Monoclinic Ag5Au7Sb4O16 from first principles

This crystal was modelled from Ag3SbO4 (P4122) by replacing 58.3% of the Ag by Na in an ordered pattern, then replacing Na by Au.

We optimised the atoms and lattice with plane-wave r2SCAN in our DFT code, keeping the symmetry. For comparison we relaxed it with PBEsol (our DFT code).

Computing times, on virtual CPUs of a shared AMD EPYC server
Method | k-points | One run
r2SCAN (our DFT code) | 5×5×4 | 4.1 min on 4 CPUs
r2SCAN (VASP) | 5×5×4 | not given
PBEsol (our DFT code) | 5×5×4 | 3.5 min on 2 CPUs
r2SCAN (our DFT code, second run) | 5×5×4 | 3.3 min on 2 CPUs
HSE06 (our DFT code) | 3×3×2 | 2.2 min on 6 CPUs
One run is the wall time to compute the 32-atom cell from scratch, at fixed geometry with those k-points, plus any analysis of its bands, orbitals and charges, which differs between methods.

An atom moved by 1.0 Å as the cell relaxed, so its bonds may not be those that it was built with. A machine-learned potential finds that this structure, once disturbed, distorts and gains at least 26 meV per atom. The density of states is a broadened average over interpolated bands, and can be 20% or more from the value at the Fermi level itself.

Property | r2SCAN | PBEsol
Formation energy (eV/atom) | −0.564 | −0.459
Volume per atom (Å³) | 14.55 | 14.40
Density of states within 0.4 eV of E_F (states/eV per atom) | 0.15 | 0.19

It has no band gap in r2SCAN, and the states at the Fermi level are mainly Au d and O p. In VASP, r2SCAN gives a formation energy of −0.613 eV/atom.

The crystal is monoclinic, P2 (No. 3), with a = 6.711 Å, b = 7.060 Å, c = 9.868 Å, β = 95.2°. Its sites are O 2e (0.048, 0.658, 0.228), 2e (0.707, 0.917, 0.051), 2e (0.141, 0.268, 0.195), 2e (0.302, 0.114, 0.487), 2e (0.313, 0.509, 0.024), 2e (0.452, 0.738, 0.205), 2e (0.300, 0.521, 0.434), 2e (0.548, 0.352, 0.297); Au 1a (0, 0.888, 0), 1b (0, 0.126, 1/2), 1a (0, 0.272, 0), 1c (1/2, 0.203, 0), 2e (0.192, 0.502, 0.731), 1d (1/2, 0.814, 1/2); Ag 2e (0.195, 0.967, 0.265), 2e (0.249, 0.923, 0.708), 1b (0, 0.700, 1/2); Sb 1c (1/2, 0.726, 0), 2e (0.290, 0.503, 0.226), 1d (1/2, 0.323, 1/2).